Relaxed structures: Cd3Zn5Se4Te4

In Cd3Zn5Se4Te4, every Zn atom was replaced by Be, Mg or Hg. Each began in the structure of Cd3Zn5Se4Te4, and the atoms and the lattice relaxed within its symmetry.

Cd3Be5Se4Te4 (R3m), relaxed in PBEsol (VASP):
{"group": "R3m", "cell": {"a": 4.011, "c": 81.226}, "sites": [["Be", "3a", 0, 0, 0.2479], ["Be", "3a", 0, 0, 0.5064], ["Be", "3a", 0, 0, 0.6162], ["Be", "3a", 0, 0, 0.753], ["Be", "3a", 0, 0, 0.8748], ["Cd", "3a", 0, 0, 0.1335], ["Cd", "3a", 0, 0, 0.3759], ["Cd", "3a", 0, 0, 0.9966], ["Se", "3a", 0, 0, 0.0283], ["Se", "3a", 0, 0, 0.1654], ["Se", "3a", 0, 0, 0.2752], ["Se", "3a", 0, 0, 0.5336], ["Te", "3a", 0, 0, 0.4101], ["Te", "3a", 0, 0, 0.6458], ["Te", "3a", 0, 0, 0.7826], ["Te", "3a", 0, 0, 0.9045]]}

Cd3Mg5Se4Te4 (R3m), relaxed in PBEsol (VASP):
{"group": "R3m", "cell": {"a": 4.403, "c": 86.27}, "sites": [["Cd", "3a", 0, 0, 0.1294], ["Cd", "3a", 0, 0, 0.3732], ["Cd", "3a", 0, 0, 0], ["Mg", "3a", 0, 0, 0.2504], ["Mg", "3a", 0, 0, 0.5013], ["Mg", "3a", 0, 0, 0.6217], ["Mg", "3a", 0, 0, 0.751], ["Mg", "3a", 0, 0, 0.8727], ["Se", "3a", 0, 0, 0.0305], ["Se", "3a", 0, 0, 0.16], ["Se", "3a", 0, 0, 0.2803], ["Se", "3a", 0, 0, 0.5311], ["Te", "3a", 0, 0, 0.4059], ["Te", "3a", 0, 0, 0.654], ["Te", "3a", 0, 0, 0.7834], ["Te", "3a", 0, 0, 0.905]]}

Cd3Hg5Se4Te4 (R3m), relaxed in PBEsol (VASP):
{"group": "R3m", "cell": {"a": 4.471, "c": 87.479}, "sites": [["Cd", "3a", 0, 0, 0.0009], ["Cd", "3a", 0, 0, 0.1278], ["Cd", "3a", 0, 0, 0.3732], ["Hg", "3a", 0, 0, 0.2507], ["Hg", "3a", 0, 0, 0.5001], ["Hg", "3a", 0, 0, 0.6236], ["Hg", "3a", 0, 0, 0.7507], ["Hg", "3a", 0, 0, 0.8732], ["Se", "3a", 0, 0, 0.0311], ["Se", "3a", 0, 0, 0.1578], ["Se", "3a", 0, 0, 0.281], ["Se", "3a", 0, 0, 0.5307], ["Te", "3a", 0, 0, 0.4054], ["Te", "3a", 0, 0, 0.6558], ["Te", "3a", 0, 0, 0.7827], ["Te", "3a", 0, 0, 0.9054]]}
